Computed properties of SnZn4O5 (Imm2)

SnZn4O5 was derived from MgZn4O5 (Imm2; itself made from ZnO by substitution) by replacing Mg by Sn.

Method
PBEsol: plane-wave DFT (VASP), gave the structure
MACE-MPA-0: machine-learned potential, relaxed for itself

Computing times, on virtual CPUs of a shared server
Method | k-points | One run
PBEsol (VASP) | 10×10×10 | 3.6 min on 4 CPUs
MACE-MPA-0 | n/a | under 1 s on 1 CPU
One run is the wall time to compute the 10-atom cell from scratch, at fixed geometry with those k-points, plus any analysis of its bands, orbitals and charges, which differs between methods.

The density of states is a broadened average over interpolated bands, and can be 20% or more from the value at the Fermi level itself.

Structure
The crystal is orthorhombic, Imm2 (No. 44), with a = 3.264 Å, b = 16.976 Å, c = 4.683 Å. Its sites are O 4d (0, 0.3825, 0.734), 4d (0, 0.2000, 0.743), 2a (0, 0, 0.814); Sn 2b (1/2, 0, 0.476); Zn 4d (0, 0.1076, 0.001), 4d (0, 0.2932, 0.002).

Stability
At 0 K, MACE-MPA-0 finds it unstable against strain.

Properties
Method | Formation energy (eV/atom) | Volume per atom (Å³) | Density of states at E_F (states/eV per atom)
PBEsol | −1.348 | 12.97 | 0.03
MACE-MPA-0 | −1.414 | 13.64 | n/a

It has no band gap in PBEsol, and the states at the Fermi level are mainly O p and Sn s.